Relaxed structures: RbGaH2

In RbGaH2, one Ga atom in 16 was replaced by Zn, Ge or In. All runs used one cell of 64 atoms, in which the atoms and the lattice relaxed.

RbGaH2 (Pnma), relaxed in r2SCAN+D4+SOC (our DFT code):
{"group": "Pnma", "cell": {"a": 7.434, "b": 4.472, "c": 9.37}, "sites": [["Ga", "4c", 0.0631, 0.25, 0.4655], ["H", "4c", 0.1022, 0.25, 0.2926], ["H", "4c", 0.2237, 0.75, 0.0188], ["Rb", "4c", 0.1219, 0.25, 0.8266]]}

Zn substituting for Ga in RbGaH2 (Pnma), 1 in 16, relaxed in r2SCAN (our DFT code):
64
Lattice="-7.524 8.857 -0.0282 -7.524 -8.857 -0.0282 -7.4882 0 9.5446" pbc="T T T"
H -5.889 -5.528 0.121
H -13.413 -1.115 0.092
H -5.83 -1.112 0.154
H -5.83 3.327 0.154
Ga -3.276 -3.367 0.308
Ga -10.8 -3.276 0.28
Ga -3.253 1.107 0.309
Zn -10.667 1.107 0.374
Rb -8.413 -5.513 1.667
Rb -8.426 -1.056 1.677
Rb -8.426 3.27 1.677
Rb -8.413 7.727 1.667
H -10.519 -3.294 1.9
H -2.979 1.107 1.929
H -10.519 5.509 1.9
H -10.446 1.107 2.029
H -14.252 -3.327 2.78
H -6.728 -3.316 2.808
H -14.286 1.107 2.788
H -6.701 1.107 2.838
Rb -12.184 -1.057 3.038
Rb -12.184 3.271 3.038
Rb -12.192 -5.533 3.085
Rb -4.668 -1.109 3.113
Ga -14.543 -3.315 4.401
Ga -7.019 -3.328 4.429
Ga -14.571 1.107 4.41
H -17.106 -1.115 4.542
Ga -7.018 1.107 4.454
H -9.582 -5.528 4.57
H -9.563 -1.123 4.583
H -9.563 3.337 4.583
H -12.959 -3.302 4.906
H -12.986 1.107 4.914
H -12.959 5.516 4.906
Ga -15.521 -1.109 5.043
H -5.439 1.107 4.974
Ga -15.521 3.323 5.043
Ga -7.979 -1.115 5.084
Ga -7.979 3.33 5.084
Rb -10.349 -3.333 6.411
Rb -10.349 1.107 6.376
Rb -10.349 5.547 6.411
Rb -17.843 1.107 6.489
H -15.806 -1.126 6.663
H -8.277 -1.12 6.706
H -15.806 3.34 6.663
H -8.277 3.334 6.706
H -19.599 -1.109 7.53
H -12.075 -5.533 7.559
H -12.023 -1.114 7.577
H -12.023 3.328 7.577
Rb -14.136 -7.75 7.809
Rb -14.126 -3.321 7.809
Rb -14.138 1.107 7.82
Rb -14.126 5.535 7.809
Ga -11.744 -1.121 9.196
Ga -19.305 -1.027 9.158
Ga -19.305 3.241 9.158
Ga -11.744 3.335 9.196
H -16.708 -3.284 9.328
H -16.575 1.107 9.332
H -16.708 5.498 9.328
H -9.164 1.107 9.36

Zn substituting for Ga in RbGaH2 (Pnma), 1 in 16, relaxed in PBEsol (our DFT code):
64
Lattice="-7.4674 8.802 -0.0281 -7.4674 -8.802 -0.0281 -7.4313 0 9.3721" pbc="T T T"
H -5.86 -5.495 0.124
H -13.327 -1.107 0.096
H -5.804 -1.106 0.159
H -5.804 3.307 0.159
Ga -3.254 -3.351 0.309
Ga -10.722 -3.25 0.281
Ga -3.23 1.1 0.31
Zn -10.585 1.1 0.376
Rb -8.362 -5.477 1.629
Rb -8.372 -1.051 1.639
Rb -8.372 3.251 1.639
Rb -8.362 7.678 1.629
H -10.433 -3.272 1.907
H -2.948 1.1 1.936
H -10.433 5.472 1.907
H -10.364 1.1 2.029
H -14.135 -3.305 2.688
H -6.668 -3.296 2.716
H -14.171 1.1 2.696
H -6.642 1.1 2.743
Rb -12.111 -5.499 3.038
Rb -12.105 -1.05 2.988
Rb -12.105 3.25 2.988
Rb -4.644 -1.103 3.066
Ga -14.433 -3.294 4.313
Ga -6.966 -3.308 4.341
Ga -14.462 1.1 4.323
Ga -6.966 1.1 4.364
H -9.527 -5.492 4.481
H -16.995 -1.109 4.453
H -9.508 -1.115 4.492
H -9.508 3.316 4.492
H -12.844 -3.282 4.825
H -12.872 1.1 4.832
H -12.844 5.482 4.825
H -5.381 1.1 4.89
Ga -15.404 -1.102 4.959
Ga -7.918 -1.108 4.998
Ga -15.404 3.303 4.959
Ga -7.918 3.309 4.998
Rb -10.258 -3.31 6.289
Rb -10.259 1.1 6.252
Rb -10.258 5.511 6.289
Rb -17.698 1.1 6.363
H -15.696 -1.12 6.584
H -8.223 -1.112 6.625
H -15.696 3.32 6.584
H -8.223 3.313 6.625
H -11.988 -5.5 7.38
H -19.455 -1.101 7.352
H -11.94 -1.108 7.399
H -11.94 3.308 7.399
Rb -14.02 -7.702 7.673
Rb -14.004 -3.304 7.674
Rb -14.02 1.1 7.687
Rb -14.004 5.505 7.674
Ga -11.654 -1.116 9.025
Ga -19.155 -1.011 8.985
Ga -19.155 3.212 8.985
Ga -11.654 3.316 9.025
H -16.565 -3.263 9.151
H -16.443 1.1 9.153
H -9.078 1.1 9.182
H -16.565 5.463 9.151

Zn substituting for Ga in RbGaH2 (Pnma), 1 in 16, relaxed in HSE06 (VASP):
64
Lattice="-7.5668 8.903 -0.0325 -7.5668 -8.903 -0.0325 -7.5258 0 9.6565" pbc="T T T"
H -5.94 -5.551 0.097
H -13.507 -1.126 0.065
H -5.87 -1.119 0.136
H -5.87 3.345 0.136
Ga -3.29 -3.383 0.311
Ga -10.857 -3.294 0.279
Ga -3.265 1.113 0.315
Zn -10.722 1.113 0.378
Rb -8.456 -5.539 1.69
Rb -8.468 -1.055 1.7
Rb -8.468 3.28 1.7
Rb -8.456 7.765 1.69
H -10.592 -3.308 1.91
H -3.007 1.113 1.945
H -10.592 5.534 1.91
H -10.506 1.113 2.056
H -14.341 -3.345 2.813
H -6.774 -3.332 2.845
H -14.373 1.113 2.824
H -6.742 1.113 2.88
Rb -12.26 -5.563 3.118
Rb -12.248 -1.058 3.067
Rb -12.248 3.283 3.067
Rb -4.693 -1.115 3.15
Ga -14.619 -3.331 4.444
Ga -7.053 -3.346 4.477
Ga -14.649 1.113 4.456
Ga -7.052 1.113 4.506
H -9.642 -5.555 4.633
H -17.209 -1.122 4.601
H -9.621 -1.129 4.651
H -9.621 3.355 4.651
H -13.022 -3.318 4.942
H -13.022 5.544 4.942
H -13.051 1.113 4.955
H -5.46 1.113 5.022
Ga -15.611 -1.115 5.096
Ga -8.023 -1.122 5.142
Ga -15.611 3.341 5.096
Ga -8.023 3.347 5.142
Rb -10.403 1.113 6.447
Rb -10.405 -3.349 6.482
Rb -10.405 5.574 6.482
Rb -17.937 1.113 6.569
H -15.886 -1.133 6.727
H -15.886 3.359 6.727
H -8.309 -1.128 6.775
H -8.309 3.353 6.775
H -12.134 -5.56 7.648
H -19.701 -1.118 7.615
H -12.074 -1.12 7.67
H -12.074 3.346 7.67
Rb -14.218 -7.79 7.886
Rb -14.206 -3.334 7.886
Rb -14.219 1.113 7.906
Rb -14.206 5.56 7.886
Ga -11.81 -1.125 9.3
Ga -19.424 -1.042 9.254
Ga -19.424 3.268 9.254
Ga -11.81 3.351 9.3
H -16.79 -3.296 9.447
H -16.641 1.113 9.45
H -16.79 5.522 9.447
H -9.201 1.113 9.489

Ge substituting for Ga in RbGaH2 (Pnma), 1 in 16, relaxed in r2SCAN (our DFT code):
64
Lattice="-7.4734 9.1495 0.002 -7.4734 -9.1495 0.002 -7.4759 0 9.4128" pbc="T T T"
H -5.732 -5.726 0.206
H -13.206 -1.136 0.208
H -5.793 -1.124 0.166
Ge -10.87 1.144 0.242
H -5.793 3.411 0.166
Ga -10.744 -3.517 0.336
Ga -3.271 -3.346 0.334
Ga -3.288 1.144 0.322
Rb -8.4 -5.751 1.638
Rb -8.39 -1.223 1.632
Rb -8.39 3.51 1.632
Rb -8.4 8.039 1.638
H -10.565 1.144 1.805
H -3.006 1.144 1.949
H -10.465 -3.484 1.96
H -10.465 5.772 1.96
H -6.778 1.144 2.741
H -14.209 -3.423 2.776
H -6.736 -3.439 2.774
H -14.179 1.144 2.755
Rb -12.157 -5.725 3.054
Rb -12.157 -1.205 3.101
Rb -4.683 -1.137 3.052
Rb -12.157 3.492 3.101
Ga -14.492 -3.437 4.4
Ga -7.019 -3.425 4.398
Ga -14.464 1.144 4.378
Ga -7.028 1.144 4.369
H -9.516 -5.727 4.538
H -16.99 -1.135 4.54
H -9.537 -1.135 4.532
H -9.537 3.423 4.532
H -5.431 1.144 4.841
H -12.902 -3.449 4.891
H -12.872 1.144 4.866
H -12.902 5.737 4.891
Ga -15.4 -1.14 5.034
Ga -7.946 -1.138 5.026
Ga -15.4 3.428 5.034
Ga -7.946 3.425 5.026
Rb -17.759 1.144 6.265
Rb -10.266 -3.426 6.359
Rb -10.264 1.144 6.375
Rb -10.266 5.714 6.359
H -8.219 -1.133 6.649
H -8.219 3.42 6.649
H -15.687 -1.117 6.659
H -15.687 3.404 6.659
H -11.891 -5.724 7.506
H -19.364 -1.138 7.508
H -11.947 -1.13 7.469
H -11.947 3.417 7.469
Rb -14.008 -8.006 7.781
Rb -14.021 -3.414 7.79
Rb -13.982 1.144 7.759
Rb -14.021 5.701 7.79
Ga -19.098 -1.262 9.129
Ga -11.671 -1.109 9.095
Ga -11.671 3.396 9.095
Ga -19.098 3.55 9.129
H -9.168 1.144 9.247
H -16.631 -3.489 9.254
H -16.796 1.144 9.251
H -16.631 5.776 9.254

Ge substituting for Ga in RbGaH2 (Pnma), 1 in 16, relaxed in PBEsol (our DFT code):
64
Lattice="-7.4202 9.0892 -0.0011 -7.4202 -9.0892 -0.0011 -7.4189 0 9.2393" pbc="T T T"
H -5.711 -5.703 0.207
H -13.132 -1.114 0.206
H -5.768 -1.119 0.168
Ge -10.785 1.136 0.237
H -5.768 3.391 0.168
Ga -10.669 -3.488 0.334
Ga -3.248 -3.329 0.335
Ga -3.265 1.136 0.321
Rb -8.354 -5.713 1.598
Rb -8.341 -1.214 1.594
Rb -8.341 3.486 1.594
Rb -8.354 7.985 1.598
H -10.465 1.136 1.809
H -10.383 -3.454 1.962
H -2.977 1.136 1.953
H -10.383 5.726 1.962
H -6.719 1.136 2.649
H -14.097 -3.402 2.68
H -6.677 -3.415 2.681
H -14.07 1.136 2.655
Rb -12.084 -5.687 3.004
Rb -4.664 -1.13 3.005
Rb -12.084 -1.197 3.055
Rb -12.084 3.47 3.055
Ga -14.39 -3.415 4.309
Ga -6.97 -3.402 4.31
Ga -14.362 1.136 4.284
Ga -6.979 1.136 4.282
H -9.461 -5.688 4.442
H -16.881 -1.129 4.441
H -9.483 -1.129 4.44
H -9.483 3.401 4.44
H -12.793 -3.428 4.806
H -12.764 1.136 4.778
H -5.376 1.136 4.761
H -12.793 5.701 4.806
Ga -15.285 -1.133 4.942
Ga -7.886 -1.13 4.939
Ga -15.285 3.405 4.942
Ga -7.886 3.403 4.939
Rb -17.613 1.136 6.125
Rb -10.176 -3.408 6.23
Rb -10.176 1.136 6.245
Rb -10.176 5.68 6.23
H -15.582 -1.108 6.571
H -8.168 -1.126 6.568
H -15.582 3.38 6.571
H -8.168 3.398 6.568
H -11.814 -5.698 7.323
H -19.234 -1.119 7.322
H -11.868 -1.127 7.286
H -11.868 3.399 7.286
Rb -13.895 -7.953 7.638
Rb -13.864 1.136 7.618
Rb -13.905 -3.392 7.651
Rb -13.905 5.665 7.651
Ga -18.962 -1.247 8.948
Ga -11.585 -1.104 8.918
Ga -11.585 3.376 8.918
Ga -18.962 3.52 8.948
H -16.493 -3.457 9.072
H -16.642 1.136 9.065
H -9.081 1.136 9.068
H -16.493 5.729 9.072

Ge substituting for Ga in RbGaH2 (Pnma), 1 in 16, relaxed in HSE06 (VASP):
64
Lattice="-7.5139 9.1846 0.0035 -7.5139 -9.1846 0.0035 -7.5183 0 9.5258" pbc="T T T"
H -5.774 -5.759 0.199
H -13.288 -1.13 0.202
H -5.833 -1.131 0.156
H -5.833 3.427 0.156
Ga -10.797 -3.522 0.343
Ga -3.283 -3.366 0.34
Ge -10.92 1.148 0.251
Ga -3.302 1.148 0.325
Rb -8.452 -5.775 1.665
Rb -8.434 -1.236 1.665
Rb -8.434 3.532 1.665
Rb -8.452 8.071 1.665
H -10.636 1.148 1.818
H -10.531 -3.494 1.977
H -3.03 1.148 1.962
H -10.531 5.79 1.977
H -6.779 -3.453 2.818
H -14.293 -3.436 2.822
H -14.265 1.148 2.797
H -6.826 1.148 2.783
Rb -12.224 -5.748 3.084
Rb -12.229 -1.214 3.14
Rb -4.711 -1.141 3.08
Rb -12.229 3.511 3.14
Ga -14.539 1.148 4.429
Ga -7.063 1.148 4.421
Ga -14.567 -3.45 4.455
Ga -7.054 -3.438 4.452
H -9.576 -5.75 4.603
H -17.09 -1.138 4.607
H -9.597 -1.141 4.599
H -9.597 3.437 4.599
H -12.965 -3.462 4.942
H -12.936 1.148 4.914
H -5.453 1.148 4.886
H -12.965 5.759 4.942
Ga -15.489 -1.144 5.097
Ga -7.994 -1.142 5.088
Ga -15.489 3.44 5.097
Ga -7.994 3.439 5.088
Rb -17.853 1.148 6.34
Rb -10.321 -3.441 6.444
Rb -10.321 5.738 6.444
Rb -10.317 1.148 6.458
H -15.765 -1.118 6.731
H -8.257 -1.137 6.721
H -15.765 3.414 6.731
H -8.257 3.433 6.721
H -11.946 -5.757 7.607
H -19.46 -1.131 7.611
H -12.005 -1.138 7.568
H -12.005 3.434 7.568
Rb -14.045 1.148 7.837
Rb -14.085 -8.037 7.867
Rb -14.097 -3.425 7.877
Rb -14.097 5.721 7.877
Ga -19.212 -1.256 9.242
Ga -11.742 -1.117 9.204
Ga -11.742 3.413 9.204
Ga -19.212 3.553 9.242
H -16.714 -3.495 9.379
H -16.883 1.148 9.382
H -9.211 1.148 9.367
H -16.714 5.792 9.379

In substituting for Ga in RbGaH2 (Pnma), 1 in 16, relaxed in r2SCAN (our DFT code):
64
Lattice="-7.4988 9.0335 -0.0162 -7.4988 -9.0335 -0.0162 -7.4783 0 9.4657" pbc="T T T"
H -5.865 -5.548 0.129
H -13.363 -1.228 0.113
H -5.802 -1.108 0.156
H -5.802 3.366 0.156
Ga -10.781 -3.439 0.3
Ga -3.282 -3.336 0.316
In -10.804 1.129 0.333
Ga -3.268 1.129 0.31
Rb -8.42 -5.651 1.627
Rb -8.42 7.91 1.627
Rb -8.398 -1.168 1.663
Rb -8.398 3.427 1.663
H -10.502 -3.413 1.921
H -2.991 1.129 1.935
H -10.502 5.671 1.921
H -10.445 1.129 2.139
H -14.227 1.129 2.746
H -14.232 -3.391 2.765
H -6.733 -3.384 2.782
H -6.733 1.129 2.792
Rb -12.175 -5.653 3.056
Rb -12.172 -1.153 3.085
Rb -4.676 -1.123 3.072
Rb -12.172 3.411 3.085
Ga -14.517 -3.389 4.388
Ga -7.019 -3.386 4.404
Ga -14.524 1.129 4.368
Ga -7.018 1.129 4.413
H -9.553 -5.639 4.532
H -17.052 -1.136 4.516
H -9.54 -1.138 4.571
H -9.54 3.396 4.571
H -12.928 -3.38 4.883
H -12.941 1.129 4.877
H -5.426 1.129 4.907
H -12.928 5.638 4.883
Ga -15.463 -1.129 5.011
Ga -15.463 3.387 5.011
Ga -7.949 -1.131 5.059
Ga -7.949 3.389 5.059
Rb -17.804 1.129 6.301
Rb -10.302 -3.379 6.373
Rb -10.3 1.129 6.354
Rb -10.302 5.637 6.373
H -15.753 -1.117 6.633
H -15.753 3.375 6.633
H -8.224 -1.139 6.682
H -8.224 3.397 6.682
H -12.013 -5.57 7.495
H -19.511 -1.205 7.478
H -11.97 -1.113 7.507
H -11.97 3.372 7.507
Rb -14.057 -7.904 7.794
Rb -14.074 -3.325 7.777
Rb -14.038 1.129 7.776
Rb -14.074 5.583 7.777
Ga -19.256 -1.25 9.101
Ga -11.691 -1.103 9.131
Ga -11.691 3.361 9.131
Ga -19.256 3.509 9.101
H -16.674 -3.397 9.271
H -16.493 1.129 9.283
H -9.155 1.129 9.29
H -16.674 5.655 9.271

In substituting for Ga in RbGaH2 (Pnma), 1 in 16, relaxed in PBEsol (our DFT code):
64
Lattice="-7.4243 8.9879 -0.016 -7.4243 -8.9879 -0.016 -7.4039 0 9.3107" pbc="T T T"
H -5.827 -5.525 0.132
H -13.252 -1.216 0.116
H -5.765 -1.103 0.158
H -5.765 3.35 0.158
Ga -10.674 -3.42 0.303
Ga -3.249 -3.321 0.319
In -10.696 1.123 0.336
Ga -3.236 1.123 0.313
Rb -8.35 -5.623 1.599
Rb -8.328 -1.164 1.636
Rb -8.328 3.411 1.636
Rb -8.35 7.87 1.599
H -10.394 -3.394 1.931
H -2.957 1.123 1.944
H -10.394 5.641 1.931
H -10.339 1.123 2.139
H -14.087 -3.373 2.68
H -6.662 -3.368 2.696
H -14.079 1.123 2.662
H -6.663 1.123 2.705
Rb -12.066 -5.623 3.006
Rb -12.065 -1.146 3.035
Rb -4.642 -1.118 3.022
Rb -12.065 3.393 3.035
Ga -14.375 -3.372 4.309
Ga -6.95 -3.369 4.325
Ga -14.38 1.123 4.289
Ga -6.949 1.123 4.332
H -16.903 -1.13 4.436
H -9.478 -5.611 4.452
H -9.466 -1.131 4.49
H -9.466 3.378 4.49
H -12.78 -3.364 4.808
H -12.791 1.123 4.803
H -5.351 1.123 4.829
H -12.78 5.611 4.808
Ga -15.308 -1.123 4.937
Ga -15.308 3.37 4.937
Ga -7.87 -1.125 4.983
Ga -7.87 3.371 4.983
Rb -17.613 1.123 6.195
Rb -10.186 -3.363 6.268
Rb -10.183 1.123 6.252
Rb -10.186 5.61 6.268
H -15.601 -1.112 6.564
H -8.147 -1.132 6.612
H -15.601 3.358 6.564
H -8.147 3.379 6.612
H -11.896 -5.546 7.332
H -19.321 -1.195 7.316
H -11.855 -1.109 7.344
H -11.855 3.356 7.344
Rb -13.904 -7.864 7.666
Rb -13.919 -3.31 7.651
Rb -13.888 1.123 7.653
Rb -13.919 5.557 7.651
Ga -19.063 -1.24 8.945
Ga -19.063 3.486 8.945
Ga -11.574 -1.098 8.974
Ga -11.574 3.345 8.974
H -16.486 -3.379 9.115
H -16.316 1.123 9.127
H -9.043 1.123 9.134
H -16.486 5.626 9.115

In substituting for Ga in RbGaH2 (Pnma), 1 in 16, relaxed in r2SCAN+D4+SOC (our DFT code):
64
Lattice="-7.457 9.0119 -0.0152 -7.457 -9.0119 -0.0152 -7.4377 0 9.3707" pbc="T T T"
H -5.835 -5.536 0.138
H -13.292 -1.223 0.123
H -5.774 -1.105 0.161
H -5.774 3.358 0.161
Ga -10.719 -3.43 0.303
Ga -3.262 -3.329 0.319
In -10.74 1.126 0.336
Ga -3.247 1.126 0.312
Rb -8.37 -5.638 1.603
Rb -8.348 -1.168 1.639
Rb -8.348 3.421 1.639
Rb -8.37 7.891 1.603
H -10.44 -3.405 1.924
H -2.971 1.126 1.936
H -10.44 5.658 1.924
H -10.38 1.126 2.139
H -14.147 -3.382 2.72
H -6.69 -3.377 2.735
H -14.141 1.126 2.699
H -6.693 1.126 2.743
Rb -12.103 -5.639 3.033
Rb -4.646 -1.12 3.048
Rb -12.1 -1.152 3.065
Rb -12.1 3.405 3.065
Ga -14.436 -3.381 4.341
Ga -14.441 1.126 4.318
Ga -6.979 -3.378 4.356
Ga -6.98 1.126 4.362
H -9.505 -5.626 4.478
H -16.962 -1.133 4.463
H -9.493 -1.137 4.519
H -9.493 3.39 4.519
H -12.852 -3.373 4.843
H -12.863 1.126 4.835
H -12.852 5.625 4.843
H -5.392 1.126 4.863
Ga -15.378 -1.126 4.968
Ga -7.907 -1.128 5.015
Ga -15.378 3.379 4.968
Ga -7.907 3.381 5.015
Rb -17.711 1.126 6.231
Rb -10.249 -3.372 6.301
Rb -10.249 1.126 6.281
Rb -10.249 5.625 6.301
H -15.674 -1.113 6.587
H -8.187 -1.135 6.636
H -15.674 3.366 6.587
H -8.187 3.388 6.636
H -11.953 -5.558 7.4
H -19.41 -1.201 7.385
H -11.911 -1.112 7.41
H -11.911 3.365 7.41
Rb -13.987 -7.885 7.726
Rb -14.001 -3.316 7.71
Rb -13.962 1.126 7.705
Rb -14.001 5.569 7.71
Ga -19.15 -1.245 9.005
Ga -11.628 -1.101 9.032
Ga -11.628 3.353 9.032
Ga -19.15 3.498 9.005
H -16.575 -3.39 9.174
H -16.396 1.126 9.184
H -9.098 1.126 9.192
H -16.575 5.643 9.174

In substituting for Ga in RbGaH2 (Pnma), 1 in 16, relaxed in HSE06 (VASP):
64
Lattice="-7.5503 9.0709 -0.0156 -7.5503 -9.0709 -0.0156 -7.5307 0 9.5741" pbc="T T T"
H -5.911 -5.571 0.125
H -13.461 -1.232 0.109
H -5.847 -1.114 0.152
H -5.847 3.381 0.152
Ga -10.85 -3.451 0.304
Ga -3.299 -3.352 0.319
In -10.875 1.134 0.335
Ga -3.285 1.134 0.313
Rb -8.474 -5.675 1.649
Rb -8.474 7.942 1.649
Rb -8.452 -1.171 1.685
Rb -8.452 3.439 1.685
H -10.575 -3.427 1.935
H -3.013 1.134 1.948
H -10.575 5.695 1.935
H -10.529 1.134 2.144
H -14.332 -3.406 2.808
H -6.781 -3.397 2.823
H -14.328 1.134 2.791
H -6.778 1.134 2.836
Rb -12.254 -5.676 3.09
Rb -12.252 -1.156 3.119
Rb -4.704 -1.127 3.105
Rb -12.252 3.424 3.119
Ga -14.613 -3.403 4.44
Ga -14.62 1.134 4.422
Ga -7.063 -3.4 4.456
Ga -7.061 1.134 4.466
H -9.624 -5.662 4.59
H -17.175 -1.141 4.574
H -9.611 -1.142 4.63
H -9.611 3.41 4.63
H -13.012 -3.393 4.933
H -13.025 1.134 4.929
H -13.012 5.661 4.933
H -5.457 1.134 4.959
Ga -15.574 -1.134 5.069
Ga -8.008 -1.136 5.116
Ga -15.574 3.402 5.069
Ga -8.008 3.403 5.116
Rb -10.377 -3.392 6.448
Rb -17.929 1.134 6.374
Rb -10.375 1.134 6.429
Rb -10.377 5.66 6.448
H -15.859 -1.123 6.7
H -8.279 -1.143 6.749
H -15.859 3.39 6.7
H -8.279 3.411 6.749
H -12.094 -5.593 7.589
H -19.644 -1.21 7.574
H -12.052 -1.118 7.604
H -12.052 3.386 7.604
Rb -14.158 -7.937 7.881
Rb -14.174 -3.34 7.865
Rb -14.143 1.134 7.868
Rb -14.174 5.608 7.865
Ga -19.394 -1.252 9.207
Ga -11.777 -1.108 9.237
Ga -11.777 3.376 9.237
Ga -19.394 3.52 9.207
H -16.783 -3.409 9.385
H -16.612 1.134 9.399
H -9.213 1.134 9.404
H -16.783 5.677 9.385
